Trigonal Sn2HgZn2Se5 from first principles

Sn2HgZn2Se5 was built from Mg2HgZn2Se5 (R3m; itself made from ZnSe by substitution) by replacing Mg by Sn.

We optimised the atoms and lattice with plane-wave r2SCAN in VASP, keeping the symmetry. For comparison we relaxed it with PBEsol (VASP) and the machine-learned potential SevenNet-l3i5.

Computing times, on virtual CPUs of a shared Intel Xeon server
Method | k-points | One run
r2SCAN (VASP) | 7×7×7 | 5.4 min on 8 CPUs
PBEsol (VASP) | 7×7×7 | 3.6 min on 2 CPUs
SevenNet-l3i5 | n/a | under 1 s on 1 CPU
One run is the wall time to compute the 10-atom cell from scratch, at fixed geometry with those k-points, plus any analysis of its bands, orbitals and charges, which differs between methods.

A machine-learned potential finds that this structure, once disturbed, distorts and gains at least 79 meV per atom.

The crystal is trigonal, R3m (No. 160, hexagonal axes), with a = 4.050 Å, c = 61.996 Å. Its sites are Sn 3a (0, 0, 0.3957), 3a (0, 0, 0.8106); Zn 3a (0, 0, 0.2098), 3a (0, 0, 0.5956); Se 3a (0, 0, 0.3366), 3a (0, 0, 0.7534), 3a (0, 0, 0.1687), 3a (0, 0, 0.5545), 3a (0, 0, 0.9404); Hg 3a (0, 0, 0.9846). Zn has 4 Se at 2.44 to 2.55 Å; Sn has 3 Se at 2.78 to 2.80 Å; Hg has 4 Se at 2.61 to 2.74 Å.

At 0 K, SevenNet-l3i5 finds a vibration that is very soft or unstable.

Formation energy (eV/atom): r2SCAN gives −0.433, PBEsol gives −0.345, SevenNet-l3i5 gives −0.407
Volume per atom (Å³): r2SCAN gives 29.35, PBEsol gives 28.02, SevenNet-l3i5 gives 29.92

It has no band gap in r2SCAN. The hybrid HSE06 in the program VASP has no result, as it failed a test of convergence.